Relaxed structures: WFeCu2Sb2

A uniaxial stress strained WFeCu2Sb2 along [110]. Positive strain is tensile. The atoms and the rest of the lattice relaxed, so that the only stress is the imposed one.

WFeCu2Sb2 (P4mm), spin-polarized, relaxed in PBEsol (VASP):
{"group": "P4mm", "cell": {"a": 3.613, "c": 7.293}, "sites": [["Cu", "2c", 0, 0.5, 0.4842], ["Fe", "1b", 0.5, 0.5, 0.248], ["Sb", "1a", 0, 0, 0.1563], ["Sb", "1b", 0.5, 0.5, 0.8847], ["W", "1a", 0, 0, 0.7426]]}

WFeCu2Sb2 (P4mm), +1.5% uniaxial strain along [110], spin-polarized, relaxed in PBEsol (VASP):
{"group": "Cmm2", "cell": {"a": 5.115, "b": 5.186, "c": 7.234}, "sites": [["Cu", "4c", 0.25, 0.25, 0.5158], ["Fe", "2b", 0, 0.5, 0.7514], ["Sb", "2a", 0, 0, 0.8427], ["Sb", "2b", 0, 0.5, 0.1168], ["W", "2a", 0, 0, 0.2575]]}

WFeCu2Sb2 (P4mm), +3% uniaxial strain along [110], spin-polarized, relaxed in PBEsol (VASP):
{"group": "Cmm2", "cell": {"a": 5.12, "b": 5.263, "c": 7.178}, "sites": [["Cu", "4c", 0.25, 0.25, 0.5159], ["Fe", "2b", 0, 0.5, 0.7508], ["Sb", "2a", 0, 0, 0.8415], ["Sb", "2b", 0, 0.5, 0.1182], ["W", "2a", 0, 0, 0.2577]]}

WFeCu2Sb2 (P4mm), +4.5% uniaxial strain along [110], spin-polarized, relaxed in PBEsol (VASP):
{"group": "Cmm2", "cell": {"a": 5.125, "b": 5.34, "c": 7.122}, "sites": [["Cu", "4c", 0.25, 0.25, 0.4841], ["Fe", "2b", 0, 0.5, 0.2498], ["Sb", "2a", 0, 0, 0.1597], ["Sb", "2b", 0, 0.5, 0.8804], ["W", "2a", 0, 0, 0.7419]]}

WFeCu2Sb2 (P4mm), +4.5% uniaxial strain along [110], other dimensions held, spin-polarized, relaxed in PBEsol (VASP):
{"group": "Cmm2", "cell": {"a": 5.11, "b": 5.34, "c": 7.293}, "sites": [["Cu", "4c", 0.25, 0.25, 0.5148], ["Fe", "2b", 0, 0.5, 0.7507], ["Sb", "2a", 0, 0, 0.842], ["Sb", "2b", 0, 0.5, 0.119], ["W", "2a", 0, 0, 0.2586]]}
